Relaxed structures: NpCuPO

In NpCuPO, every P atom was replaced by N, As or Sb. Each began in the structure of NpCuPO, and the atoms and the lattice relaxed within its symmetry.

NpCuNO (P4/nmm), spin-polarized, unstable to distortion according to a learned potential, relaxed in PBEsol:
{"group": "P4/nmm", "origin": 2, "cell": {"a": 3.457, "c": 7.667}, "sites": [["Cu", "2a", 0.25, 0.75, 0], ["N", "2c", 0.25, 0.25, 0.8253], ["Np", "2c", 0.25, 0.25, 0.315], ["O", "2b", 0.25, 0.75, 0.5]]}

NpCuNO (P4/nmm), spin-polarized, unstable to distortion according to a learned potential, relaxed in LDA:
{"group": "P4/nmm", "origin": 2, "cell": {"a": 3.427, "c": 7.59}, "sites": [["Cu", "2a", 0.25, 0.75, 0], ["N", "2c", 0.25, 0.25, 0.8266], ["Np", "2c", 0.25, 0.25, 0.3142], ["O", "2b", 0.25, 0.75, 0.5]]}

NpCuAsO (P4/nmm), spin-polarized, relaxed in LDA:
{"group": "P4/nmm", "origin": 2, "cell": {"a": 3.772, "c": 8.142}, "sites": [["As", "2c", 0.25, 0.25, 0.8174], ["Cu", "2a", 0.25, 0.75, 0], ["Np", "2c", 0.25, 0.25, 0.3467], ["O", "2b", 0.25, 0.75, 0.5]]}

NpCuSbO (P4/nmm), spin-polarized, relaxed in PBEsol:
{"group": "P4/nmm", "origin": 2, "cell": {"a": 3.939, "c": 8.818}, "sites": [["Cu", "2a", 0.25, 0.75, 0], ["Np", "2c", 0.25, 0.25, 0.3671], ["O", "2b", 0.25, 0.75, 0.5], ["Sb", "2c", 0.25, 0.25, 0.8118]]}

NpCuSbO (P4/nmm), spin-polarized, relaxed in LDA:
{"group": "P4/nmm", "origin": 2, "cell": {"a": 3.908, "c": 8.681}, "sites": [["Cu", "2a", 0.25, 0.75, 0], ["Np", "2c", 0.25, 0.25, 0.3659], ["O", "2b", 0.25, 0.75, 0.5], ["Sb", "2c", 0.25, 0.25, 0.8119]]}
